Computed properties of In2GaAlSb4 (I-4)

This crystal was derived from In2GaAlN4 (I-4; itself made from InAlN2 by substitution) by replacing N by Sb.

Method
Quantum ESPRESSO relaxed the cell in PBEsol, with GBRV 1.5 ultrasoft PBEsol pseudopotentials, cutoffs of 50 Ry for the orbitals and 400 Ry for the density, and Gaussian smearing of 0.02 eV. That geometry also served for r2SCAN+rVV10 (VASP). A copy was also relaxed with the machine-learned potential PET-OMat-S.

Computing times, on virtual CPUs of a shared server
Method | k-points | One run
PBEsol (Quantum ESPRESSO) | 6×6×6 | 4 min on 8 CPUs
r2SCAN+rVV10 (VASP) | 6×6×6 | not given
PET-OMat-S | n/a | under 1 s on 1 CPU
One run is the wall time to compute the 8-atom cell from scratch, at fixed geometry with those k-points, plus any analysis of its bands, orbitals and charges, which differs between methods.

Structure
The crystal is tetragonal (I-4). Its primitive cell in POSCAR format:
In2GaAlSb4
1.0
-3.161 6.2977 -3.161
3.161 6.2977 3.161
3.161 -6.2977 -3.161
Sb Al Ga In
4 1 1 2
Direct
0.6467 0.1241 0.0202
0.1039 0.6265 0.9798
0.3735 0.3533 0.4774
0.8759 0.8961 0.5226
0.75 0.25 0.5
0 0 0
0.25 0.75 0.5
0.5 0.5 0

Al has 4 Sb at 2.67 Å; In has 4 Sb at 2.81 to 2.82 Å; Ga has 4 Sb at 2.65 Å.

Stability
At 0 K, PET-OMat-S finds no imaginary vibration in a supercell of 64 atoms.

Properties
Property | Method and value
Band gap (eV) | PBEsol gives 0.17, r2SCAN+rVV10 gives 0.67
Formation energy (eV/atom) | PBEsol gives −0.098, PET-OMat-S gives −0.122
Volume per atom (Å³) | PBEsol gives 31.46, PET-OMat-S gives 33.15
Bulk modulus (GPa) | PET-OMat-S gives 41

The PBEsol gap is so narrow that the bands may be crossed or inverted.